Relaxed structures: MnGa2Se4

In MnGa2Se4, every Mn atom was replaced by Mg or Fe. Each began in the structure of MnGa2Se4, and the atoms and the lattice relaxed within its symmetry.

MgGa2Se4 (I-42m), held on the lattice of MnGa2Se4, relaxed in PBE (VASP):
{"group": "I-42m", "cell": {"a": 5.528, "c": 11.696}, "sites": [["Ga", "4d", 0, 0.5, 0.25], ["Mg", "2b", 0, 0, 0.5], ["Se", "8i", 0.2268, 0.2268, 0.8764]]}
